Relaxed structures: YSi3

The amount of Ti in YSi3 was varied, by putting it in place of one Y atom (site 2 of 2) in cells of 32 and 16 atoms. In each cell the atoms and the lattice relaxed.

YSi3 (I4/mmm), relaxed in LDA (VASP):
{"group": "I4/mmm", "cell": {"a": 7.127, "c": 10.633}, "sites": [["Si", "8i", 0, 0.3267, 0], ["Si", "16m", 0.1864, 0.1864, 0.3861], ["Y", "4d", 0, 0.5, 0.25], ["Y", "4e", 0, 0, 0.1696]]}

YSi3 (I4/mmm), relaxed in vdW-DF2 (VASP):
{"group": "I4/mmm", "cell": {"a": 7.505, "c": 10.967}, "sites": [["Si", "8i", 0, 0.3297, 0], ["Si", "16m", 0.1889, 0.1889, 0.3888], ["Y", "4d", 0, 0.5, 0.25], ["Y", "4e", 0, 0, 0.1724]]}

Ti substituting for Y (site 2 of 2) in YSi3 (I4/mmm), 12.5% Ti, relaxed in r2SCAN (our DFT code):
{"group": "P4mm", "cell": {"a": 7.178, "c": 10.705}, "sites": [["Si", "4d", 0.1814, 0.1814, 0.3798], ["Si", "4d", 0.1874, 0.1874, 0.6074], ["Si", "4d", 0.3028, 0.3028, 0.119], ["Si", "4d", 0.3161, 0.3161, 0.8933], ["Si", "4e", 0, 0.3189, 0.006], ["Si", "4f", 0.1711, 0.5, 0.4991], ["Ti", "1a", 0, 0, 0.1518], ["Y", "1a", 0, 0, 0.8283], ["Y", "1b", 0.5, 0.5, 0.3246], ["Y", "1b", 0.5, 0.5, 0.6697], ["Y", "2c", 0, 0.5, 0.251], ["Y", "2c", 0, 0.5, 0.7523]]}

Ti substituting for Y (site 2 of 2) in YSi3 (I4/mmm), 12.5% Ti, relaxed in PBEsol (our DFT code):
{"group": "P4mm", "cell": {"a": 7.131, "c": 10.523}, "sites": [["Si", "4d", 0.183, 0.183, 0.3753], ["Si", "4d", 0.186, 0.186, 0.6096], ["Si", "4d", 0.3071, 0.3071, 0.1217], ["Si", "4d", 0.315, 0.315, 0.8898], ["Si", "4e", 0, 0.3174, 0.0067], ["Si", "4f", 0.1728, 0.5, 0.4984], ["Ti", "1a", 0, 0, 0.1645], ["Y", "1a", 0, 0, 0.8301], ["Y", "1b", 0.5, 0.5, 0.3272], ["Y", "1b", 0.5, 0.5, 0.6689], ["Y", "2c", 0, 0.5, 0.25], ["Y", "2c", 0, 0.5, 0.7516]]}

Ti substituting for Y (site 2 of 2) in YSi3 (I4/mmm), 12.5% Ti, relaxed in r2SCAN+SOC (our DFT code):
{"group": "P4mm", "cell": {"a": 7.177, "c": 10.708}, "sites": [["Si", "4d", 0.1813, 0.1813, 0.38], ["Si", "4d", 0.1875, 0.1875, 0.6075], ["Si", "4d", 0.3029, 0.3029, 0.119], ["Si", "4d", 0.3161, 0.3161, 0.8933], ["Si", "4e", 0, 0.3189, 0.006], ["Si", "4f", 0.1711, 0.5, 0.4991], ["Ti", "1a", 0, 0, 0.1514], ["Y", "1a", 0, 0, 0.8282], ["Y", "1b", 0.5, 0.5, 0.3247], ["Y", "1b", 0.5, 0.5, 0.6698], ["Y", "2c", 0, 0.5, 0.251], ["Y", "2c", 0, 0.5, 0.7523]]}

Ti substituting for Y (site 2 of 2) in YSi3 (I4/mmm), 12.5% Ti, relaxed in HSE06 (our DFT code):
{"group": "P4mm", "cell": {"a": 7.174, "c": 10.605}, "sites": [["Si", "4d", 0.183, 0.183, 0.3773], ["Si", "4d", 0.1856, 0.1856, 0.6072], ["Si", "4d", 0.3037, 0.3037, 0.1204], ["Si", "4d", 0.3167, 0.3167, 0.8923], ["Si", "4e", 0, 0.3196, 0.0071], ["Si", "4f", 0.1709, 0.5, 0.4983], ["Ti", "1a", 0, 0, 0.1624], ["Y", "1a", 0, 0, 0.8303], ["Y", "1b", 0.5, 0.5, 0.3247], ["Y", "1b", 0.5, 0.5, 0.668], ["Y", "2c", 0, 0.5, 0.2505], ["Y", "2c", 0, 0.5, 0.7518]]}

Ti substituting for Y (site 2 of 2) in YSi3 (I4/mmm), 25% Ti, relaxed in r2SCAN (our DFT code):
{"group": "I4mm", "cell": {"a": 7.175, "c": 10.519}, "sites": [["Si", "8c", 0.1773, 0.1773, 0.3829], ["Si", "8c", 0.202, 0.202, 0.6185], ["Si", "8d", 0, 0.3192, 0.0043], ["Ti", "2a", 0, 0, 0.1474], ["Y", "2a", 0, 0, 0.8245], ["Y", "4b", 0, 0.5, 0.2526]]}

Ti substituting for Y (site 2 of 2) in YSi3 (I4/mmm), 25% Ti, relaxed in PBEsol (our DFT code):
{"group": "I4mm", "cell": {"a": 7.122, "c": 10.337}, "sites": [["Si", "8c", 0.1801, 0.1801, 0.378], ["Si", "8c", 0.1952, 0.1952, 0.6198], ["Si", "8d", 0, 0.318, 0.0049], ["Ti", "2a", 0, 0, 0.1573], ["Y", "2a", 0, 0, 0.8281], ["Y", "4b", 0, 0.5, 0.2519]]}

Ti substituting for Y (site 2 of 2) in YSi3 (I4/mmm), 25% Ti, relaxed in LDA (VASP):
{"group": "I4mm", "cell": {"a": 7.104, "c": 10.245}, "sites": [["Si", "8c", 0.18, 0.18, 0.3766], ["Si", "8c", 0.1969, 0.1969, 0.6212], ["Si", "8d", 0, 0.3173, 0.005], ["Ti", "2a", 0, 0, 0.1574], ["Y", "2a", 0, 0, 0.8276], ["Y", "4b", 0, 0.5, 0.2519]]}

Ti substituting for Y (site 2 of 2) in YSi3 (I4/mmm), 25% Ti, relaxed in r2SCAN+SOC (our DFT code):
{"group": "I4mm", "cell": {"a": 7.175, "c": 10.519}, "sites": [["Si", "8c", 0.1773, 0.1773, 0.3829], ["Si", "8c", 0.202, 0.202, 0.6185], ["Si", "8d", 0, 0.3192, 0.0043], ["Ti", "2a", 0, 0, 0.1474], ["Y", "2a", 0, 0, 0.8245], ["Y", "4b", 0, 0.5, 0.2526]]}

Ti substituting for Y (site 2 of 2) in YSi3 (I4/mmm), 25% Ti, relaxed in HSE06 (our DFT code):
{"group": "I4mm", "cell": {"a": 7.161, "c": 10.426}, "sites": [["Si", "8c", 0.178, 0.178, 0.3804], ["Si", "8c", 0.1996, 0.1996, 0.6191], ["Si", "8d", 0, 0.3199, 0.0048], ["Ti", "2a", 0, 0, 0.1521], ["Y", "2a", 0, 0, 0.8264], ["Y", "4b", 0, 0.5, 0.2522]]}
